ZrCrO2 (P-6)

This crystal was modelled from TiWO2 (P-6; itself made from TaN by substitution) by replacing Ti by Zr, then replacing W by Cr.

How was it computed?
Structure relaxed by PBE in the program VASP.

Computing times, on virtual CPUs of a shared server
Method | k-points | One run
PBE (VASP) | 7×7×5 | 4.2 min on 4 CPUs
One run is the wall time to compute the 12-atom cell from scratch, at fixed geometry with those k-points, plus any analysis of its bands, orbitals and charges, which differs between methods.

A machine-learned potential finds that this structure, once disturbed, distorts and gains at least 72 meV per atom. The density of states is a broadened average over interpolated bands, and can be 20% or more from the value at the Fermi level itself. PBE often misses the gap of magnetic compounds like this one. Bulk ZrCrO2 was computed with parallel spins. At its relaxed geometry under PBE, the lower of two antiparallel starts ends within 15 meV per magnetic atom, so the true order is left open.

Where are the atoms?
data_ZrCrO2
_symmetry_space_group_name_H-M 'P-6'
_symmetry_Int_Tables_number 174
_cell_length_a 5.148
_cell_length_b 5.148
_cell_length_c 6.098
_cell_angle_alpha 90
_cell_angle_beta 90
_cell_angle_gamma 120
loop_
_atom_site_label
_atom_site_fract_x
_atom_site_fract_y
_atom_site_fract_z
O1 0.0046 0.4112 0.253
Zr1 0 0 0.2551
Zr2 0.6667 0.3333 0
Cr1 0.3333 0.6667 0
Cr2 0.3333 0.6667 0.5
Cr3 0.6667 0.3333 0.5

What does the calculation predict?
Property | PBE
Formation energy (eV/atom) | −1.821
Spin moment per atom (μB) | 0.58
Volume per atom (Å³) | 11.66
Density of states within 0.4 eV of E_F (states/eV per atom) | 0.65

It has no band gap in PBE, and the states at the Fermi level are mainly Cr d. The machine-learned potential CHGNet 0.3.0 has no result, as it relaxes the parent to another structure.